Relaxed structures: Hf2Cu3Ga

One point defect at a time was put into Hf2Cu3Ga: Hf vacancy (next to 8 Cu, 4 Ga and 2 Hf); Ga-on-Hf antisite (next to 10 Cu, 2 Ga and 2 Hf). The perfect cell has 36 atoms. Its lattice was held, and the atoms relaxed.

A neutral Hf vacancy (next to 8 Cu, 4 Ga and 2 Hf) in Hf2Cu3Ga (Fmmm), 36-atom cell, relaxed in r2SCAN:
{"group": "F222", "cell": {"a": 8.422, "b": 14.603, "c": 18.139}, "sites": [["Cu", "8f", 0, 0.1664, 0], ["Cu", "16k", 0.0001, 0.1658, 0.3344], ["Cu", "16k", 0.2464, 0.0844, 0.1679], ["Cu", "16k", 0.2493, 0.0836, 0.0038], ["Cu", "16k", 0.2497, 0.0817, 0.8348], ["Ga", "8f", 0, 0.1674, 0.5], ["Ga", "16k", 0.0061, 0.1688, 0.825], ["Hf", "4c", 0.25, 0.25, 0.25], ["Hf", "8g", 0, 0, 0.0826], ["Hf", "8g", 0, 0, 0.2529], ["Hf", "8g", 0, 0, 0.4154], ["Hf", "8h", 0.25, 0.25, 0.0829], ["Hf", "8h", 0.25, 0.25, 0.5898]]}

A neutral Hf vacancy (next to 8 Cu, 4 Ga and 2 Hf) in Hf2Cu3Ga (Fmmm), 36-atom cell, relaxed in PBEsol:
{"group": "F222", "cell": {"a": 8.461, "b": 14.648, "c": 17.581}, "sites": [["Cu", "8f", 0, 0.1666, 0.5], ["Cu", "16k", 0.0005, 0.166, 0.8349], ["Cu", "16k", 0.2464, 0.0844, 0.668], ["Cu", "16k", 0.2492, 0.0839, 0.5031], ["Cu", "16k", 0.2499, 0.0823, 0.1664], ["Ga", "8f", 0, 0.1675, 0], ["Ga", "16k", 0.0068, 0.1689, 0.324], ["Hf", "4d", 0.25, 0.25, 0.75], ["Hf", "8g", 0, 0, 0.0847], ["Hf", "8g", 0, 0, 0.2472], ["Hf", "8g", 0, 0, 0.4171], ["Hf", "8h", 0.25, 0.25, 0.091], ["Hf", "8h", 0.25, 0.25, 0.5828]]}

A neutral Ga-on-Hf antisite (next to 10 Cu, 2 Ga and 2 Hf) in Hf2Cu3Ga (Fmmm), 36-atom cell, relaxed in r2SCAN:
{"group": "Fmm2", "cell": {"a": 8.422, "b": 14.603, "c": 18.139}, "sites": [["Cu", "8c", 0, 0.165, 0.6632], ["Cu", "8c", 0, 0.1656, 0.3335], ["Cu", "8c", 0, 0.1658, 0.9976], ["Cu", "16e", 0.2476, 0.0827, 0.164], ["Cu", "16e", 0.2493, 0.0824, 0.8351], ["Cu", "16e", 0.2497, 0.083, 0.5001], ["Ga", "4a", 0, 0, 0.0816], ["Ga", "8c", 0, 0.1659, 0.8334], ["Ga", "8c", 0, 0.1665, 0.5023], ["Ga", "8c", 0, 0.1674, 0.17], ["Hf", "4a", 0, 0, 0.249], ["Hf", "4a", 0, 0, 0.414], ["Hf", "4a", 0, 0, 0.5854], ["Hf", "4a", 0, 0, 0.7488], ["Hf", "4a", 0, 0, 0.9237], ["Hf", "8b", 0.25, 0.25, 0.0837], ["Hf", "8b", 0.25, 0.25, 0.2502], ["Hf", "8b", 0.25, 0.25, 0.4164]]}

A neutral Ga-on-Hf antisite (next to 10 Cu, 2 Ga and 2 Hf) in Hf2Cu3Ga (Fmmm), 36-atom cell, relaxed in PBEsol:
{"group": "Fmm2", "cell": {"a": 8.461, "b": 14.648, "c": 17.581}, "sites": [["Cu", "8c", 0, 0.1651, 0.9994], ["Cu", "8c", 0, 0.1654, 0.6649], ["Cu", "8c", 0, 0.1657, 0.3346], ["Cu", "16e", 0.2475, 0.0827, 0.1642], ["Cu", "16e", 0.2495, 0.0825, 0.8345], ["Cu", "16e", 0.2498, 0.083, 0.0005], ["Ga", "4a", 0, 0, 0.0822], ["Ga", "8c", 0, 0.1656, 0.8332], ["Ga", "8c", 0, 0.1663, 0.1677], ["Ga", "8c", 0, 0.1671, 0.5008], ["Hf", "4a", 0, 0, 0.2501], ["Hf", "4a", 0, 0, 0.4156], ["Hf", "4a", 0, 0, 0.5853], ["Hf", "4a", 0, 0, 0.7473], ["Hf", "4a", 0, 0, 0.9225], ["Hf", "8b", 0.25, 0.25, 0.0837], ["Hf", "8b", 0.25, 0.25, 0.2495], ["Hf", "8b", 0.25, 0.25, 0.4162]]}
